Monoclinic InB5N4P2 from first principles

InB5N4P2 was built from AlB5N4P2 (Cm; itself made from BN by substitution) by replacing Al by In.

Method
PBE+D3(BJ): plane-wave DFT (VASP), gave the structure

Computing times, on virtual CPUs of a shared server
Method | k-points | One run
PBE+D3(BJ) (VASP) | 11×11×11 | 3.8 min on 8 CPUs
One run is the wall time to compute the 12-atom cell from scratch, at fixed geometry with those k-points, plus any analysis of its bands, orbitals and charges, which differs between methods.

The cell's proportions changed by 23% as it relaxed. A machine-learned potential finds that this structure, once disturbed, distorts and gains at least 182 meV per atom. The density of states is a broadened average over interpolated bands, and can be 20% or more from the value at the Fermi level itself. The formation energy's elemental references include orthorhombic P.

Structure
data_InB5N4P2
_symmetry_space_group_name_H-M 'Cm'
_symmetry_Int_Tables_number 8
_cell_length_a 13.885
_cell_length_b 2.837
_cell_length_c 8.285
_cell_angle_alpha 90
_cell_angle_beta 119.3
_cell_angle_gamma 90
loop_
_atom_site_label
_atom_site_fract_x
_atom_site_fract_y
_atom_site_fract_z
B1 0.745 0 0.2424
B2 0.0627 0 0.8749
B3 0.2407 0 0.7317
B4 0.4345 0 0.6078
B5 0.6001 0 0.4526
N1 0.3327 0 0.9104
N2 0.6933 0 0.639
N3 0.9734 0 0.6873
N4 0.0573 0 0.3675
In1 0.9229 0 0.0988
P1 0.6194 0 0.0204
P2 0.318 0 0.3671

Properties
Method | Formation energy (eV/atom) | Volume per atom (Å³) | Density of states within 0.4 eV of E_F (states/eV per atom)
PBE+D3(BJ) | −0.186 | 11.86 | 0.08

It has no band gap in PBE+D3(BJ). The tight-binding model GFN1-xTB has no result, as it relaxes the crystal to another structure.